Pb2HfZrO6 (Fm-3m)

This crystal was modelled from Sr2HfZrO6 (Fm-3m) by replacing Sr by Pb.

VASP relaxed the cell in PBEsol, with PBE PAW potentials (O, Zr_sv, Hf_pv, Pb_d), a 520 eV cutoff, Gaussian smearing of 0.02 eV. That geometry also served for the hybrid HSE06@PBE (GPAW). A copy was also relaxed with the machine-learned potential MACE-MPA-0.

Computing times, on virtual CPUs of a shared server
Method | k-points | One run
PBEsol (VASP) | 5×5×5 | not given
LAK (VASP) | 5×5×5 | not given
HSE06@PBE (GPAW) | 3×3×3 | 2.3 min on 4 CPUs
MACE-MPA-0 | n/a | under 1 s on 1 CPU
One run is the wall time to compute the 10-atom cell from scratch, at fixed geometry with those k-points, plus any analysis of its bands, orbitals and charges, which differs between methods.

A machine-learned potential finds that this structure, once disturbed, distorts and gains at least 41 meV per atom. Spin-orbit coupling is left out of the properties listed below, though the crystal holds Pb.

The crystal is cubic (Fm-3m). Its primitive cell in extended XYZ format, in Å:
10
Lattice="0 4.125 4.125 4.125 0 4.125 4.125 4.125 0" pbc="T T T"
O 2.053 4.125 4.125
O 6.197 4.125 4.125
O 4.125 2.053 4.125
O 4.125 6.197 4.125
O 4.125 4.125 2.053
O 4.125 4.125 6.197
Pb 2.063 2.063 2.063
Pb 6.188 6.188 6.188
Zr 4.125 4.125 4.125
Hf 0 0 0

Hf has 6 O at 2.05 Å; Zr has 6 O at 2.07 Å.

At 0 K, PBEsol finds it unstable, with imaginary vibration at the zone centre (down to 178i cm⁻¹).

Band gap (eV): PBEsol gives 2.37, HSE06@PBE gives 3.51
Formation energy (eV/atom): PBEsol gives −2.577, MACE-MPA-0 gives −2.623
Volume per atom (Å³): PBEsol gives 14.04, MACE-MPA-0 gives 14.63
Harmonic-mean electron mass (m_e): PBEsol gives 0.263
Highest TO phonon at Γ (cm⁻¹): PBEsol gives 847, MACE-MPA-0 gives 800

In PBEsol the gap is direct; the valence edge is mainly O p; the conduction edge is mainly Pb p.